Relaxed structures: Cu2TiSe2Te

Biaxial strain was applied to Cu2TiSe2Te in the (001) plane. Positive strain is tensile. Indices refer to the conventional cell of the ordered crystal (Imm2). The atoms and the rest of the lattice relaxed, so that the only stress is the imposed one.

Cu2TiSe2Te (Imm2), relaxed in HSE06 (VASP):
{"group": "Imm2", "cell": {"a": 4.101, "b": 11.805, "c": 5.877}, "sites": [["Cu", "4d", 0, 0.3213, 0.9959], ["Se", "4d", 0, 0.1681, 0.2741], ["Te", "2b", 0, 0.5, 0.2689], ["Ti", "2a", 0, 0, 0.0588]]}

Cu2TiSe2Te (Imm2), relaxed in PBEsol (GPAW):
{"group": "Imm2", "cell": {"a": 4.017, "b": 11.778, "c": 5.771}, "sites": [["Cu", "4d", 0, 0.3243, 0.9954], ["Se", "4d", 0, 0.1736, 0.275], ["Te", "2b", 0, 0.5, 0.2623], ["Ti", "2a", 0, 0, 0.0643]]}

Cu2TiSe2Te (Imm2), -3% biaxial strain in the (001) plane, relaxed in HSE06 (VASP):
{"group": "Imm2", "cell": {"a": 3.978, "b": 11.45, "c": 6.106}, "sites": [["Cu", "4d", 0, 0.3177, 0.999], ["Se", "4d", 0, 0.1673, 0.2752], ["Te", "2b", 0, 0.5, 0.2651], ["Ti", "2a", 0, 0, 0.0541]]}

Cu2TiSe2Te (Imm2), -3% biaxial strain in the (001) plane, relaxed in PBEsol (GPAW):
{"group": "Imm2", "cell": {"a": 3.897, "b": 11.422, "c": 6.028}, "sites": [["Cu", "4d", 0, 0.3175, 0.0017], ["Se", "4d", 0, 0.1701, 0.2783], ["Te", "2b", 0, 0.5, 0.2545], ["Ti", "2a", 0, 0, 0.0532]]}

Cu2TiSe2Te (Imm2), -3% biaxial strain in the (001) plane, relaxed in r2SCAN (VASP):
{"group": "Imm2", "cell": {"a": 3.94, "b": 11.516, "c": 6.062}, "sites": [["Cu", "4d", 0, 0.3179, 0.0007], ["Se", "4d", 0, 0.1699, 0.2768], ["Te", "2b", 0, 0.5, 0.2579], ["Ti", "2a", 0, 0, 0.0546]]}

Cu2TiSe2Te (Imm2), -1.5% biaxial strain in the (001) plane, relaxed in HSE06 (VASP):
{"group": "Imm2", "cell": {"a": 4.039, "b": 11.627, "c": 5.992}, "sites": [["Cu", "4d", 0, 0.3197, 0.9976], ["Se", "4d", 0, 0.1678, 0.2745], ["Te", "2b", 0, 0.5, 0.267], ["Ti", "2a", 0, 0, 0.0565]]}

Cu2TiSe2Te (Imm2), -1.5% biaxial strain in the (001) plane, relaxed in PBEsol (GPAW):
{"group": "Imm2", "cell": {"a": 3.957, "b": 11.599, "c": 5.902}, "sites": [["Cu", "4d", 0, 0.3212, 0.9986], ["Se", "4d", 0, 0.1721, 0.2766], ["Te", "2b", 0, 0.5, 0.2586], ["Ti", "2a", 0, 0, 0.0588]]}

Cu2TiSe2Te (Imm2), -1.5% biaxial strain in the (001) plane, relaxed in r2SCAN (VASP):
{"group": "Imm2", "cell": {"a": 4.001, "b": 11.694, "c": 5.946}, "sites": [["Cu", "4d", 0, 0.3201, 0.9987], ["Se", "4d", 0, 0.1707, 0.276], ["Te", "2b", 0, 0.5, 0.2601], ["Ti", "2a", 0, 0, 0.0579]]}

Cu2TiSe2Te (Imm2), +1.5% biaxial strain in the (001) plane, relaxed in HSE06 (VASP):
{"group": "Imm2", "cell": {"a": 4.162, "b": 11.981, "c": 5.764}, "sites": [["Cu", "4d", 0, 0.3225, 0.9946], ["Se", "4d", 0, 0.168, 0.2736], ["Te", "2b", 0, 0.5, 0.2706], ["Ti", "2a", 0, 0, 0.0607]]}

Cu2TiSe2Te (Imm2), +1.5% biaxial strain in the (001) plane, relaxed in PBEsol (GPAW):
{"group": "Imm2", "cell": {"a": 4.078, "b": 11.952, "c": 5.643}, "sites": [["Cu", "4d", 0, 0.3264, 0.0072], ["Se", "4d", 0, 0.1744, 0.726], ["Te", "2b", 0, 0.5, 0.7348], ["Ti", "2a", 0, 0, 0.9313]]}

Cu2TiSe2Te (Imm2), +1.5% biaxial strain in the (001) plane, relaxed in r2SCAN (VASP):
{"group": "Imm2", "cell": {"a": 4.123, "b": 12.05, "c": 5.711}, "sites": [["Cu", "4d", 0, 0.3232, 0.995], ["Se", "4d", 0, 0.1715, 0.2748], ["Te", "2b", 0, 0.5, 0.2641], ["Ti", "2a", 0, 0, 0.0638]]}

Cu2TiSe2Te (Imm2), +3% biaxial strain in the (001) plane, relaxed in HSE06 (VASP):
{"group": "Imm2", "cell": {"a": 4.224, "b": 12.158, "c": 5.652}, "sites": [["Cu", "4d", 0, 0.3236, 0.0066], ["Se", "4d", 0, 0.1678, 0.7269], ["Te", "2b", 0, 0.5, 0.7278], ["Ti", "2a", 0, 0, 0.9377]]}

Cu2TiSe2Te (Imm2), +3% biaxial strain in the (001) plane, relaxed in PBEsol (GPAW):
{"group": "Imm2", "cell": {"a": 4.138, "b": 12.129, "c": 5.512}, "sites": [["Cu", "4d", 0, 0.3282, 0.99], ["Se", "4d", 0, 0.1751, 0.2729], ["Te", "2b", 0, 0.5, 0.2682], ["Ti", "2a", 0, 0, 0.0735]]}

Cu2TiSe2Te (Imm2), +3% biaxial strain in the (001) plane, relaxed in r2SCAN (VASP):
{"group": "Imm2", "cell": {"a": 4.184, "b": 12.229, "c": 5.594}, "sites": [["Cu", "4d", 0, 0.3245, 0.9936], ["Se", "4d", 0, 0.1716, 0.2742], ["Te", "2b", 0, 0.5, 0.2658], ["Ti", "2a", 0, 0, 0.0663]]}

Cu2TiSe2Te (Imm2), +3% biaxial strain in the (001) plane, other dimensions held, relaxed in HSE06 (VASP):
{"group": "Imm2", "cell": {"a": 4.224, "b": 12.158, "c": 5.878}, "sites": [["Cu", "4d", 0, 0.3223, 0.004], ["Se", "4d", 0, 0.1661, 0.729], ["Te", "2b", 0, 0.5, 0.7259], ["Ti", "2a", 0, 0, 0.9406]]}

Cu2TiSe2Te (Imm2), +3% biaxial strain in the (001) plane, other dimensions held, relaxed in PBEsol (GPAW):
{"group": "Imm2", "cell": {"a": 4.138, "b": 12.129, "c": 5.773}, "sites": [["Cu", "4d", 0, 0.3245, 0.9957], ["Se", "4d", 0, 0.1716, 0.2734], ["Te", "2b", 0, 0.5, 0.2654], ["Ti", "2a", 0, 0, 0.0641]]}

Cu2TiSe2Te (Imm2), +3% biaxial strain in the (001) plane, other dimensions held, relaxed in r2SCAN (VASP):
{"group": "Imm2", "cell": {"a": 4.184, "b": 12.229, "c": 5.829}, "sites": [["Cu", "4d", 0, 0.3225, 0.9969], ["Se", "4d", 0, 0.1693, 0.2731], ["Te", "2b", 0, 0.5, 0.2662], ["Ti", "2a", 0, 0, 0.0614]]}
